Relaxed structures: Sr2HfTiO6

Biaxial strain was applied to Sr2HfTiO6 in the (110) plane. Positive strain is tensile. The atoms and the rest of the lattice relaxed, so that the only stress is the imposed one.

Sr2HfTiO6 (I4/m), +0.8% biaxial strain in the (110) plane, relaxed in PBEsol (VASP):
{"group": "C2/m", "cell": {"a": 7.885, "b": 8.106, "c": 5.607, "beta": 134.61}, "sites": [["Hf", "2a", 0, 0, 0], ["O", "4g", 0, 0.2555, 0], ["O", "4i", 0.2006, 0.5, 0.9146], ["O", "4i", 0.2142, 0, 0.5121], ["Sr", "4h", 0, 0.2506, 0.5], ["Ti", "2b", 0, 0.5, 0]]}

Sr2HfTiO6 (I4/m), +1.6% biaxial strain in the (110) plane, relaxed in PBEsol (VASP):
{"group": "C2/m", "cell": {"a": 7.851, "b": 8.171, "c": 5.615, "beta": 134.23}, "sites": [["Hf", "2a", 0, 0, 0], ["O", "4g", 0, 0.2551, 0], ["O", "4i", 0.1999, 0.5, 0.9139], ["O", "4i", 0.2143, 0, 0.5116], ["Sr", "4h", 0, 0.2512, 0.5], ["Ti", "2b", 0, 0.5, 0]]}

Sr2HfTiO6 (I4/m), +2.4% biaxial strain in the (110) plane, relaxed in PBEsol (VASP):
{"group": "C2/m", "cell": {"a": 7.82, "b": 8.235, "c": 5.624, "beta": 133.86}, "sites": [["Hf", "2a", 0, 0, 0], ["O", "4g", 0, 0.2547, 0], ["O", "4i", 0.1992, 0.5, 0.9132], ["O", "4i", 0.2143, 0, 0.511], ["Sr", "4h", 0, 0.2517, 0.5], ["Ti", "2b", 0, 0.5, 0]]}

Sr2HfTiO6 (I4/m), +2.4% biaxial strain in the (110) plane, other dimensions held, relaxed in PBEsol (VASP):
{"group": "C2/m", "cell": {"a": 7.92, "b": 8.235, "c": 5.668, "beta": 134.32}, "sites": [["Hf", "2a", 0, 0, 0], ["O", "4g", 0, 0.2549, 0], ["O", "4i", 0.2029, 0.5, 0.9201], ["O", "4i", 0.2168, 0, 0.5112], ["Sr", "4h", 0, 0.2509, 0.5], ["Ti", "2b", 0, 0.5, 0]]}
